Relaxed structures: InB2P2As

Superlattices of InB2P2As and AlB2P2As were built with (001) interfaces. Each has n planes of In and then n of Al, and n was varied. Indices refer to the conventional cell of the ordered crystal (I-4m2). Each stands free: its atoms and lattice relaxed, so the two kinds of layer share one in-plane lattice. The two pure crystals are given unstrained, in the same structure.

AlInB4P4As2 (P-4m2), 2 + 2 superlattice, relaxed in PBEsol (GPAW):
{"group": "P-4m2", "cell": {"a": 3.466, "c": 31.089}, "sites": [["Al", "2g", 0, 0.5, 0.3783], ["As", "1a", 0, 0, 0], ["As", "1d", 0, 0, 0.5], ["As", "2f", 0.5, 0.5, 0.2566], ["B", "2g", 0, 0.5, 0.0384], ["B", "2g", 0, 0.5, 0.2182], ["B", "2g", 0, 0.5, 0.5383], ["B", "2g", 0, 0.5, 0.7051], ["In", "2g", 0, 0.5, 0.8717], ["P", "2e", 0, 0, 0.185], ["P", "2e", 0, 0, 0.329], ["P", "2f", 0.5, 0.5, 0.0716], ["P", "2f", 0.5, 0.5, 0.4276]]}
